Relaxed structures: AuCdSn2

Films of AuCdSn2 with (10-10) faces were cut to different thicknesses. Each has the bulk's composition, and bare surfaces. Indices refer to the conventional cell of the ordered crystal (P-3m1). The in-plane lattice was held at the bulk's, and all atoms relaxed.

The (10-10) surface of AuCdSn2 (P-3m1), 3.9 Å film, relaxed in PBEsol (VASP):
4
Lattice="4.4972 0 0 0 5.5965 0 0 0 15.5965" pbc="T T F"
Sn 0 1.637 6.674
Cd 2.249 0 7.798
Au 2.249 2.798 7.798
Sn 0 3.96 8.923

The (10-10) surface of AuCdSn2 (P-3m1), 7.8 Å film, relaxed in PBEsol (VASP):
8
Lattice="4.4972 0 0 0 5.5965 0 0 0 19.4912" pbc="T T F"
Sn 0 1.693 6.674
Cd 2.249 5.558 7.737
Au 2.249 2.748 7.911
Sn 0 4.038 8.935
Sn 2.249 1.559 10.557
Au 0 2.849 11.58
Cd 0 0.039 11.754
Sn 2.249 3.904 12.818

The (10-10) surface of AuCdSn2 (P-3m1), 11.7 Å film, relaxed in PBEsol (VASP):
12
Lattice="4.4972 0 0 0 5.5965 0 0 0 23.3859" pbc="T T F"
Sn 0 1.617 6.718
Cd 2.249 5.482 7.725
Au 2.249 2.693 7.908
Sn 0 3.969 8.99
Sn 2.249 1.592 10.479
Cd 0 0 11.693
Au 0 2.798 11.693
Sn 2.249 4.004 12.907
Sn 0 1.628 14.396
Au 2.249 2.903 15.478
Cd 2.249 0.114 15.661
Sn 0 3.979 16.668

The (10-10) surface of AuCdSn2 (P-3m1), 15.6 Å film, relaxed in PBEsol (VASP):
16
Lattice="4.4972 0 0 0 5.5965 0 0 0 27.2806" pbc="T T F"
Sn 0 1.615 6.709
Cd 2.249 5.472 7.762
Au 2.249 2.686 7.923
Sn 0 3.92 9.033
Sn 2.249 1.538 10.487
Au 0 2.777 11.685
Cd 0 5.567 11.716
Sn 2.249 3.945 12.961
Sn 0 1.652 14.319
Cd 2.249 0.029 15.564
Au 2.249 2.819 15.595
Sn 0 4.059 16.794
Sn 2.249 1.677 18.248
Au 0 2.91 19.358
Cd 0 0.125 19.519
Sn 2.249 3.982 20.572
